Relaxed structures: CaMgAu2

Shear strain was applied to CaMgAu2 between [100] and [001]. The strain is the decrease of the right angle between them, in hundredths of a radian. Only the atoms relaxed in the strained cells.

CaMgAu2 (P4/mmm), relaxed in r2SCAN (our DFT code):
{"group": "P4/mmm", "cell": {"a": 3.47, "c": 6.827}, "sites": [["Au", "2h", 0.5, 0.5, 0.2836], ["Ca", "1a", 0, 0, 0], ["Mg", "1b", 0, 0, 0.5]]}

CaMgAu2 (P4/mmm), relaxed in PBEsol (our DFT code):
{"group": "P4/mmm", "cell": {"a": 3.443, "c": 6.781}, "sites": [["Au", "2h", 0.5, 0.5, 0.2823], ["Ca", "1a", 0, 0, 0], ["Mg", "1b", 0, 0, 0.5]]}

CaMgAu2 (P4/mmm), relaxed in LDA (Quantum ESPRESSO):
{"group": "P4/mmm", "cell": {"a": 3.39, "c": 6.697}, "sites": [["Au", "2h", 0.5, 0.5, 0.2816], ["Ca", "1a", 0, 0, 0], ["Mg", "1b", 0, 0, 0.5]]}

CaMgAu2 (P4/mmm), relaxed in r2SCAN+SOC (our DFT code):
{"group": "P4/mmm", "cell": {"a": 3.446, "c": 6.853}, "sites": [["Au", "2h", 0.5, 0.5, 0.2846], ["Ca", "1a", 0, 0, 0], ["Mg", "1b", 0, 0, 0.5]]}

CaMgAu2 (P4/mmm), relaxed in HSE06 (our DFT code):
{"group": "P4/mmm", "cell": {"a": 3.488, "c": 6.904}, "sites": [["Au", "2h", 0.5, 0.5, 0.284], ["Ca", "1a", 0, 0, 0], ["Mg", "1b", 0, 0, 0.5]]}

CaMgAu2 (P4/mmm), relaxed in HISS (our DFT code):
{"group": "P4/mmm", "cell": {"a": 3.489, "c": 6.923}, "sites": [["Au", "2h", 0.5, 0.5, 0.2848], ["Ca", "1a", 0, 0, 0], ["Mg", "1b", 0, 0, 0.5]]}

CaMgAu2 (P4/mmm), relaxed in vdW-DF (SIESTA):
{"group": "P4/mmm", "cell": {"a": 3.505, "c": 7.143}, "sites": [["Au", "2h", 0.5, 0.5, 0.2812], ["Ca", "1a", 0, 0, 0], ["Mg", "1b", 0, 0, 0.5]]}

CaMgAu2 (P4/mmm), +1.2% shear strain between [100] and [001], relaxed in r2SCAN (our DFT code):
{"group": "P2/m", "cell": {"a": 3.47, "b": 3.47, "c": 6.827, "beta": 90.69}, "sites": [["Au", "2n", 0.4995, 0.5, 0.7164], ["Ca", "1a", 0, 0, 0], ["Mg", "1c", 0, 0, 0.5]]}

CaMgAu2 (P4/mmm), +1.2% shear strain between [100] and [001], relaxed in PBEsol (our DFT code):
{"group": "P2/m", "cell": {"a": 3.443, "b": 3.443, "c": 6.782, "beta": 90.69}, "sites": [["Au", "2n", 0.4998, 0.5, 0.7177], ["Ca", "1a", 0, 0, 0], ["Mg", "1c", 0, 0, 0.5]]}

CaMgAu2 (P4/mmm), +1.2% shear strain between [100] and [001], relaxed in LDA (Quantum ESPRESSO):
{"group": "P2/m", "cell": {"a": 3.391, "b": 3.391, "c": 6.697, "beta": 90.69}, "sites": [["Au", "2n", 0.4997, 0.5, 0.7184], ["Ca", "1a", 0, 0, 0], ["Mg", "1c", 0, 0, 0.5]]}

CaMgAu2 (P4/mmm), +1.2% shear strain between [100] and [001], relaxed in r2SCAN+SOC (our DFT code):
{"group": "P2/m", "cell": {"a": 3.446, "b": 3.446, "c": 6.852, "beta": 90.69}, "sites": [["Au", "2n", 0.4998, 0.5, 0.7154], ["Ca", "1a", 0, 0, 0], ["Mg", "1c", 0, 0, 0.5]]}

CaMgAu2 (P4/mmm), +1.2% shear strain between [100] and [001], relaxed in HSE06 (our DFT code):
{"group": "P2/m", "cell": {"a": 3.488, "b": 3.488, "c": 6.907, "beta": 90.69}, "sites": [["Au", "2n", 0.4994, 0.5, 0.716], ["Ca", "1a", 0, 0, 0], ["Mg", "1c", 0, 0, 0.5]]}

CaMgAu2 (P4/mmm), +1.2% shear strain between [100] and [001], relaxed in HISS (our DFT code):
{"group": "P2/m", "cell": {"a": 3.489, "b": 3.489, "c": 6.922, "beta": 90.69}, "sites": [["Au", "2n", 0.4995, 0.5, 0.7152], ["Ca", "1a", 0, 0, 0], ["Mg", "1c", 0, 0, 0.5]]}

CaMgAu2 (P4/mmm), +1.2% shear strain between [100] and [001], relaxed in vdW-DF (SIESTA):
{"group": "P2/m", "cell": {"a": 3.505, "b": 3.505, "c": 7.144, "beta": 90.69}, "sites": [["Au", "2n", 0.4993, 0.5, 0.7189], ["Ca", "1a", 0, 0, 0], ["Mg", "1c", 0, 0, 0.5]]}

CaMgAu2 (P4/mmm), +2.4% shear strain between [100] and [001], relaxed in r2SCAN (our DFT code):
{"group": "P2/m", "cell": {"a": 3.47, "b": 3.47, "c": 6.827, "beta": 91.38}, "sites": [["Au", "2n", 0.499, 0.5, 0.7164], ["Ca", "1a", 0, 0, 0], ["Mg", "1c", 0, 0, 0.5]]}

CaMgAu2 (P4/mmm), +2.4% shear strain between [100] and [001], relaxed in PBEsol (our DFT code):
{"group": "P2/m", "cell": {"a": 3.443, "b": 3.443, "c": 6.782, "beta": 91.38}, "sites": [["Au", "2n", 0.4995, 0.5, 0.7176], ["Ca", "1a", 0, 0, 0], ["Mg", "1c", 0, 0, 0.5]]}

CaMgAu2 (P4/mmm), +2.4% shear strain between [100] and [001], relaxed in LDA (Quantum ESPRESSO):
{"group": "P2/m", "cell": {"a": 3.391, "b": 3.391, "c": 6.697, "beta": 91.38}, "sites": [["Au", "2n", 0.4994, 0.5, 0.7184], ["Ca", "1a", 0, 0, 0], ["Mg", "1c", 0, 0, 0.5]]}

CaMgAu2 (P4/mmm), +2.4% shear strain between [100] and [001], relaxed in r2SCAN+SOC (our DFT code):
{"group": "P2/m", "cell": {"a": 3.447, "b": 3.446, "c": 6.852, "beta": 91.38}, "sites": [["Au", "2n", 0.4996, 0.5, 0.7154], ["Ca", "1a", 0, 0, 0], ["Mg", "1c", 0, 0, 0.5]]}

CaMgAu2 (P4/mmm), +2.4% shear strain between [100] and [001], relaxed in HSE06 (our DFT code):
{"group": "P2/m", "cell": {"a": 3.488, "b": 3.488, "c": 6.908, "beta": 91.38}, "sites": [["Au", "2n", 0.4988, 0.5, 0.7159], ["Ca", "1a", 0, 0, 0], ["Mg", "1c", 0, 0, 0.5]]}

CaMgAu2 (P4/mmm), +2.4% shear strain between [100] and [001], relaxed in HISS (our DFT code):
{"group": "P2/m", "cell": {"a": 3.489, "b": 3.489, "c": 6.922, "beta": 91.38}, "sites": [["Au", "2n", 0.499, 0.5, 0.7151], ["Ca", "1a", 0, 0, 0], ["Mg", "1c", 0, 0, 0.5]]}

CaMgAu2 (P4/mmm), +2.4% shear strain between [100] and [001], relaxed in vdW-DF (SIESTA):
{"group": "P2/m", "cell": {"a": 3.505, "b": 3.505, "c": 7.144, "beta": 91.38}, "sites": [["Au", "2n", 0.499, 0.5, 0.719], ["Ca", "1a", 0, 0, 0], ["Mg", "1c", 0, 0, 0.5]]}

CaMgAu2 (P4/mmm), +3.6% shear strain between [100] and [001], relaxed in r2SCAN (our DFT code):
{"group": "P2/m", "cell": {"a": 3.47, "b": 3.47, "c": 6.828, "beta": 92.06}, "sites": [["Au", "2n", 0.4986, 0.5, 0.7163], ["Ca", "1a", 0, 0, 0], ["Mg", "1c", 0, 0, 0.5]]}

CaMgAu2 (P4/mmm), +3.6% shear strain between [100] and [001], relaxed in PBEsol (our DFT code):
{"group": "P2/m", "cell": {"a": 3.443, "b": 3.443, "c": 6.783, "beta": 92.06}, "sites": [["Au", "2n", 0.4993, 0.5, 0.7176], ["Ca", "1a", 0, 0, 0], ["Mg", "1c", 0, 0, 0.5]]}

CaMgAu2 (P4/mmm), +3.6% shear strain between [100] and [001], relaxed in LDA (Quantum ESPRESSO):
{"group": "P2/m", "cell": {"a": 3.391, "b": 3.391, "c": 6.698, "beta": 92.06}, "sites": [["Au", "2n", 0.4992, 0.5, 0.7183], ["Ca", "1a", 0, 0, 0], ["Mg", "1c", 0, 0, 0.5]]}

CaMgAu2 (P4/mmm), +3.6% shear strain between [100] and [001], relaxed in r2SCAN+SOC (our DFT code):
{"group": "P2/m", "cell": {"a": 3.447, "b": 3.446, "c": 6.853, "beta": 92.06}, "sites": [["Au", "2n", 0.4995, 0.5, 0.7153], ["Ca", "1a", 0, 0, 0], ["Mg", "1c", 0, 0, 0.5]]}

CaMgAu2 (P4/mmm), +3.6% shear strain between [100] and [001], relaxed in HSE06 (our DFT code):
{"group": "P2/m", "cell": {"a": 3.488, "b": 3.488, "c": 6.908, "beta": 92.06}, "sites": [["Au", "2n", 0.4984, 0.5, 0.7159], ["Ca", "1a", 0, 0, 0], ["Mg", "1c", 0, 0, 0.5]]}

CaMgAu2 (P4/mmm), +3.6% shear strain between [100] and [001], relaxed in HISS (our DFT code):
{"group": "P2/m", "cell": {"a": 3.489, "b": 3.489, "c": 6.923, "beta": 92.06}, "sites": [["Au", "2n", 0.4986, 0.5, 0.715], ["Ca", "1a", 0, 0, 0], ["Mg", "1c", 0, 0, 0.5]]}

CaMgAu2 (P4/mmm), +3.6% shear strain between [100] and [001], relaxed in vdW-DF (SIESTA):
{"group": "P2/m", "cell": {"a": 3.505, "b": 3.505, "c": 7.145, "beta": 92.06}, "sites": [["Au", "2n", 0.4984, 0.5, 0.7191], ["Ca", "1a", 0, 0, 0], ["Mg", "1c", 0, 0, 0.5]]}
